Relaxed structures: GaAl3Sb4

One point defect at a time was put into GaAl3Sb4: Al vacancy (site 1 of 2); Ga-on-Al antisite (site 1 of 2); Sb-on-Al antisite (site 2 of 2). The perfect cell has 32 atoms. Its lattice was held, and the atoms relaxed.

GaAl3Sb4 (Pmm2), relaxed in r2SCAN+D3(BJ):
{"group": "Pmm2", "cell": {"a": 4.344, "b": 8.688, "c": 6.124}, "sites": [["Al", "1d", 0.5, 0.5, 0.4995], ["Al", "2g", 0, 0.2491, 0], ["Ga", "1c", 0.5, 0, 0.5004], ["Sb", "1a", 0, 0, 0.2522], ["Sb", "1b", 0, 0.5, 0.2489], ["Sb", "2h", 0.5, 0.2491, 0.7495]]}

A neutral Al vacancy (site 1 of 2) in GaAl3Sb4 (Pmm2), 32-atom cell, spin-polarized, relaxed in r2SCAN:
31
Lattice="-8.729 0 -6.1564 8.729 0 -6.1564 0 -8.729 -6.1564" pbc="T T T"
Sb 0 -8.715 -13.87
Sb 0 -4.213 -13.742
Al -4.365 -6.553 -12.313
Al 4.365 -6.553 -12.313
Al 0 -6.496 -12.337
Sb -2.037 -2.17 -10.865
Sb 2.037 -2.17 -10.865
Sb -6.556 -6.555 -10.755
Sb -2.168 -6.555 -10.765
Sb 2.168 -6.555 -10.765
Sb 6.556 -6.555 -10.755
Al -2.166 -4.33 -9.266
Al 2.166 -4.33 -9.266
Ga -2.166 -0.039 -9.272
Ga 2.166 -0.039 -9.272
Al -6.589 -4.351 -9.19
Al 6.589 -4.351 -9.19
Sb -4.363 -4.354 -7.701
Sb 0 -4.384 -7.693
Sb 4.363 -4.354 -7.701
Sb -4.365 -0.013 -7.717
Sb 4.365 -0.013 -7.717
Al 0 -6.602 -6.157
Al 0 -2.175 -6.156
Al -4.42 -2.178 -6.143
Al 4.42 -2.178 -6.143
Sb -2.2 -2.179 -4.609
Sb 2.2 -2.179 -4.609
Ga -2.155 -0.018 -3.053
Ga 2.155 -0.018 -3.053
Sb 0 -0.128 -1.471

A neutral Al vacancy (site 1 of 2) in GaAl3Sb4 (Pmm2), 32-atom cell, spin-polarized, relaxed in PBEsol (doubtful):
31
Lattice="-8.7022 0 -6.1308 8.7022 0 -6.1308 0 -8.7028 -6.1308" pbc="T T T"
Sb 0 -8.672 -13.817
Sb 0 -4.045 -13.597
Al -4.352 -6.534 -12.262
Al 4.352 -6.534 -12.262
Al 0 -6.425 -12.316
Sb -1.87 -2.159 -10.912
Sb 1.87 -2.159 -10.912
Sb -6.549 -6.547 -10.706
Sb -2.151 -6.528 -10.714
Sb 2.151 -6.528 -10.714
Sb 6.549 -6.547 -10.706
Al -2.166 -4.269 -9.252
Al 2.166 -4.269 -9.252
Ga -2.168 -0.089 -9.253
Ga 2.168 -0.089 -9.253
Al -6.615 -4.344 -9.136
Al 6.615 -4.344 -9.136
Sb 0 -4.384 -7.667
Sb -4.36 -4.329 -7.675
Sb 4.36 -4.329 -7.675
Sb -4.362 -0.024 -7.692
Sb 4.362 -0.024 -7.692
Al 0 -6.641 -6.173
Al -4.46 -2.171 -6.083
Al 0 -2.169 -6.13
Al 4.46 -2.171 -6.083
Sb -2.209 -2.166 -4.584
Sb 2.209 -2.166 -4.584
Ga -2.093 -0.007 -3.012
Ga 2.093 -0.007 -3.012
Sb 0 -0.302 -1.365

A neutral Al vacancy (site 1 of 2) in GaAl3Sb4 (Pmm2), 32-atom cell, spin-polarized, relaxed in r2SCAN+D3(BJ):
31
Lattice="-8.6871 0 -6.124 8.6871 0 -6.124 0 -8.6878 -6.124" pbc="T T T"
Sb 0 -8.671 -13.798
Sb 0 -4.163 -13.647
Al 0 -6.458 -12.275
Al -4.344 -6.523 -12.248
Al 4.344 -6.523 -12.248
Sb -1.998 -2.159 -10.831
Sb 1.998 -2.159 -10.831
Sb -6.527 -6.522 -10.697
Sb -2.156 -6.526 -10.706
Sb 2.156 -6.526 -10.706
Sb 6.527 -6.522 -10.697
Al -2.153 -4.303 -9.225
Al 2.153 -4.303 -9.225
Ga -2.154 -0.045 -9.229
Ga 2.154 -0.045 -9.229
Al -6.564 -4.328 -9.136
Al 6.564 -4.328 -9.136
Sb 0 -4.366 -7.654
Sb -4.34 -4.331 -7.663
Sb 4.34 -4.331 -7.663
Sb -4.343 -0.014 -7.679
Sb 4.343 -0.014 -7.679
Al 0 -6.58 -6.13
Al -4.406 -2.167 -6.108
Al 0 -2.165 -6.124
Al 4.406 -2.167 -6.108
Sb -2.192 -2.168 -4.584
Sb 2.192 -2.168 -4.584
Ga -2.135 -0.019 -3.029
Ga 2.135 -0.019 -3.029
Sb 0 -0.161 -1.437

A neutral Ga-on-Al antisite (site 1 of 2) in GaAl3Sb4 (Pmm2), 32-atom cell, relaxed in r2SCAN:
32
Lattice="-8.729 0 -6.1564 8.729 0 -6.1564 0 -8.729 -6.1564" pbc="T T T"
Sb 0 -8.726 -13.864
Sb 0 -4.355 -13.839
Al -4.364 -6.555 -12.313
Al 4.364 -6.555 -12.313
Al 0 -6.55 -12.311
Ga 0 -2.172 -12.313
Sb -6.547 -6.553 -10.769
Sb -2.181 -6.557 -10.769
Sb 2.181 -6.557 -10.769
Sb 6.547 -6.553 -10.769
Sb -2.174 -2.175 -10.777
Sb 2.174 -2.175 -10.777
Al -6.548 -4.361 -9.228
Al -2.178 -4.365 -9.234
Al 2.178 -4.365 -9.234
Al 6.548 -4.361 -9.228
Ga -2.179 -0.002 -9.241
Ga 2.179 -0.002 -9.241
Sb -4.363 -4.364 -7.691
Sb 0 -4.367 -7.688
Sb 4.363 -4.364 -7.691
Sb -4.363 0 -7.71
Sb 4.363 0 -7.71
Al 0 -6.558 -6.153
Al -4.368 -2.174 -6.159
Al 0 -2.174 -6.156
Al 4.368 -2.174 -6.159
Sb -2.185 -2.175 -4.615
Sb 2.185 -2.175 -4.615
Ga -2.181 -0.004 -3.077
Ga 2.181 -0.004 -3.077
Sb 0 -0.008 -1.546

A neutral Ga-on-Al antisite (site 1 of 2) in GaAl3Sb4 (Pmm2), 32-atom cell, relaxed in PBEsol:
32
Lattice="-8.7022 0 -6.1308 8.7022 0 -6.1308 0 -8.7028 -6.1308" pbc="T T T"
Sb 0 -8.7 -13.809
Sb 0 -4.339 -13.78
Al -4.351 -6.535 -12.262
Al 0 -6.53 -12.261
Al 4.351 -6.535 -12.262
Ga 0 -2.164 -12.262
Sb -6.527 -6.536 -10.723
Sb -2.174 -6.54 -10.723
Sb 2.174 -6.54 -10.723
Sb 6.527 -6.536 -10.723
Sb -2.165 -2.167 -10.733
Sb 2.165 -2.167 -10.733
Al -2.172 -4.351 -9.197
Al 2.172 -4.351 -9.197
Al -6.528 -4.348 -9.191
Al 6.528 -4.348 -9.191
Ga -2.172 -0.003 -9.202
Ga 2.172 -0.003 -9.202
Sb -4.349 -4.35 -7.659
Sb 0 -4.354 -7.656
Sb 4.349 -4.35 -7.659
Sb -4.349 0 -7.681
Sb 4.349 0 -7.681
Al 0 -6.538 -6.128
Al -4.355 -2.167 -6.133
Al 0 -2.166 -6.131
Al 4.355 -2.167 -6.133
Sb -2.178 -2.166 -4.595
Sb 2.178 -2.166 -4.595
Ga -2.174 -0.004 -3.063
Ga 2.174 -0.004 -3.063
Sb 0 -0.009 -1.54

A neutral Ga-on-Al antisite (site 1 of 2) in GaAl3Sb4 (Pmm2), 32-atom cell, relaxed in r2SCAN+D3(BJ):
32
Lattice="-8.6871 0 -6.124 8.6871 0 -6.124 0 -8.6878 -6.124" pbc="T T T"
Sb 0 -8.685 -13.792
Sb 0 -4.334 -13.766
Al -4.343 -6.524 -12.248
Al 0 -6.519 -12.247
Al 4.343 -6.524 -12.248
Ga 0 -2.161 -12.248
Sb -6.516 -6.523 -10.712
Sb -2.171 -6.526 -10.712
Sb 2.171 -6.526 -10.712
Sb 6.516 -6.523 -10.712
Sb -2.163 -2.165 -10.721
Sb 2.163 -2.165 -10.721
Al -6.516 -4.341 -9.18
Al -2.168 -4.344 -9.186
Al 2.168 -4.344 -9.186
Al 6.516 -4.341 -9.18
Ga -2.168 -0.003 -9.192
Ga 2.168 -0.003 -9.192
Sb -4.342 -4.343 -7.65
Sb 4.342 -4.343 -7.65
Sb -4.342 0 -7.671
Sb 4.342 0 -7.671
Sb 0 -4.346 -7.647
Al 0 -6.527 -6.121
Al -4.348 -2.163 -6.127
Al 0 -2.163 -6.124
Al 4.348 -2.163 -6.127
Sb -2.174 -2.164 -4.591
Sb 2.174 -2.164 -4.591
Ga -2.17 -0.004 -3.061
Ga 2.17 -0.004 -3.061
Sb 0 -0.008 -1.538

A neutral Sb-on-Al antisite (site 2 of 2) in GaAl3Sb4 (Pmm2), 32-atom cell, relaxed in r2SCAN:
{"group": "Fmm2", "cell": {"a": 17.458, "b": 17.458, "c": 12.313}, "sites": [["Al", "4a", 0, 0, 0.3753], ["Al", "8d", 0.2467, 0, 0.3738], ["Al", "16e", 0.1259, 0.1275, 0.1276], ["Al", "16e", 0.127, 0.1263, 0.6223], ["Ga", "8b", 0.25, 0.25, 0.3748], ["Ga", "8c", 0, 0.2467, 0.3758], ["Sb", "4a", 0, 0, 0.8762], ["Sb", "8c", 0, 0.1239, 0.2499], ["Sb", "8c", 0, 0.1375, 0.7383], ["Sb", "8d", 0.1236, 0, 0.5005], ["Sb", "8d", 0.1383, 0, 0.0133], ["Sb", "16e", 0.1255, 0.2497, 0.9978], ["Sb", "16e", 0.2497, 0.1261, 0.7513]]}

A neutral Sb-on-Al antisite (site 2 of 2) in GaAl3Sb4 (Pmm2), 32-atom cell, relaxed in PBEsol:
{"group": "Fmm2", "cell": {"a": 17.404, "b": 17.406, "c": 12.262}, "sites": [["Al", "4a", 0, 0, 0.3753], ["Al", "8d", 0.2468, 0, 0.3732], ["Al", "16e", 0.1256, 0.1277, 0.1274], ["Al", "16e", 0.1272, 0.126, 0.6225], ["Ga", "8b", 0.25, 0.25, 0.3749], ["Ga", "8c", 0, 0.2467, 0.3762], ["Sb", "4a", 0, 0, 0.8762], ["Sb", "8c", 0, 0.1241, 0.2501], ["Sb", "8c", 0, 0.1374, 0.7387], ["Sb", "8d", 0.1238, 0, 0.5004], ["Sb", "8d", 0.138, 0, 0.013], ["Sb", "16e", 0.1255, 0.25, 0.9978], ["Sb", "16e", 0.2499, 0.1263, 0.7512]]}

A neutral Sb-on-Al antisite (site 2 of 2) in GaAl3Sb4 (Pmm2), 32-atom cell, relaxed in r2SCAN+D3(BJ):
{"group": "Fmm2", "cell": {"a": 17.374, "b": 17.376, "c": 12.248}, "sites": [["Al", "4a", 0, 0, 0.3753], ["Al", "8d", 0.2467, 0, 0.3736], ["Al", "16e", 0.1258, 0.1276, 0.1275], ["Al", "16e", 0.1271, 0.1262, 0.6224], ["Ga", "8b", 0.25, 0.25, 0.3748], ["Ga", "8c", 0, 0.2467, 0.376], ["Sb", "4a", 0, 0, 0.8762], ["Sb", "8c", 0, 0.124, 0.2499], ["Sb", "8c", 0, 0.1376, 0.7382], ["Sb", "8d", 0.1236, 0, 0.5005], ["Sb", "8d", 0.1384, 0, 0.0133], ["Sb", "16e", 0.1256, 0.2498, 0.9978], ["Sb", "16e", 0.2497, 0.1261, 0.7513]]}
